K2Co2O3 (P21/c)

The starting structure is that of K2Zn2O3 (P21/c), with Zn replaced by Co.

VASP relaxed the atoms and the lattice in PBE+U, with PBE PAW potentials (O, K_sv, Co), a 520 eV cutoff, Gaussian smearing of 0.05 eV, U = 3.32 eV on Co d and 4×4×2 k-points along the computed cell's own vectors. r2SCAN was run once at that geometry, with no U, from the same starting spins. The spins are collinear and spin–orbit coupling is left out, so no moment has an orbital part. An atom's moment is the part within a sphere round it, so the atoms' moments needn't add up to the cell's. In a test, such moments on V to Ni lay typically 0.2 to 0.4 μB from measured ordered moments. In a test, a search of spin orders like the one below ended with antiparallel spins for three in four known antiferromagnets, and with parallel ones for seven in eight ferromagnets.

Computing times, on virtual CPUs of a shared server
Method | k-points | Work | Runs | Total CPU time
PBE+U (VASP) | 4×4×2 | 1 cell of 28 atoms, relaxed | 9 | 7.5 h
r2SCAN (VASP) | 4×4×2 | 1 cell of 28 atoms, fixed geometry | 1 | 2.2 h
A total includes any relaxation, mostly from another method's geometry, and further runs for band edges, spin states, other properties or references, whose cells and meshes can differ.

The PBE+U formation energy is against the pure elements, each relaxed by the same method but with no U on Co. It includes the fitted corrections of Wang et al. (2021) that the Materials Project uses: −0.687 eV for each O and −1.638 eV for each Co. In a test on known compounds, such values lay typically 0.05 eV per atom from measured enthalpies, and over 0.18 in one case of ten. It doesn't show whether the crystal is stable against other compounds.

The crystal is monoclinic (P21/c). Its 28-atom cell in extended XYZ format, in Å:
28
Lattice="0 6.1841 0 -2.7159 0 5.9085 9.1149 0 5.6946" pbc="T T T"
O -1.358 3.092 2.954
O 0 0 0
O 0.232 0.879 4.67
O 1.609 3.971 4.086
O 1.59 2.214 1.716
O 0.251 5.306 7.04
O 4.557 3.092 2.847
O 3.2 0 5.802
O 6.148 0.879 4.563
O 4.809 3.971 9.887
O 4.79 2.214 7.517
O 6.167 5.306 6.933
K -1.439 3.879 5.449
K -0.081 5.397 2.494
K 3.28 0.787 3.307
K 1.922 2.305 6.262
K 4.477 3.879 5.342
K 3.119 5.397 8.296
K 6.48 0.787 9.109
K 7.838 2.305 6.155
Co 0.416 2.413 3.376
Co 1.425 5.505 5.379
Co -0.942 0.679 6.331
Co 2.783 3.771 2.425
Co 3.616 2.413 9.178
Co 7.341 5.505 5.272
Co 4.974 0.679 6.224
Co 5.983 3.771 8.227

Spin moments in μB, in the same order of atoms:
PBE+U: 0.00 0.00 −0.04 0.04 0.04 −0.04 0.00 0.00 0.04 −0.04 −0.04 0.04 0.00 0.00 0.00 0.00 0.00 0.00 0.00 0.00 2.58 −2.58 −2.58 2.58 −2.58 2.58 2.58 −2.58
r2SCAN: 0.00 0.00 −0.06 0.06 0.06 −0.06 0.00 0.00 0.06 −0.06 −0.06 0.06 0.00 0.00 0.00 0.00 0.00 0.00 0.00 0.00 2.49 −2.49 −2.49 2.49 −2.49 2.49 2.49 −2.49

Property | Method and value
Net spin moment of the 28-atom cell | PBE+U gives 0.00 μB, r2SCAN gives 0.00 μB
Formation energy | PBE+U gives −1.384 eV/atom
Volume | PBE+U gives 15.31 Å³ per atom

In PBE+U the state given has antiparallel spins that cancel, and a gap at the computed k-points. Its spins started with sizes of 4 μB on Co. The cell was doubled to hold this order. The crystal was first relaxed from a start with parallel spins, and two other patterns of signs were then tried at that geometry. The lower lay 62 meV per atom of Co below the first state, so it was relaxed in its turn and is the one given. The first had parallel spins, with a net moment of 24.00 μB for this cell. An order that wasn't tried may lie lower. The relaxation kept the symmetry of the atoms and their starting spins. Any distortions of under 0.02 Å were then averaged out.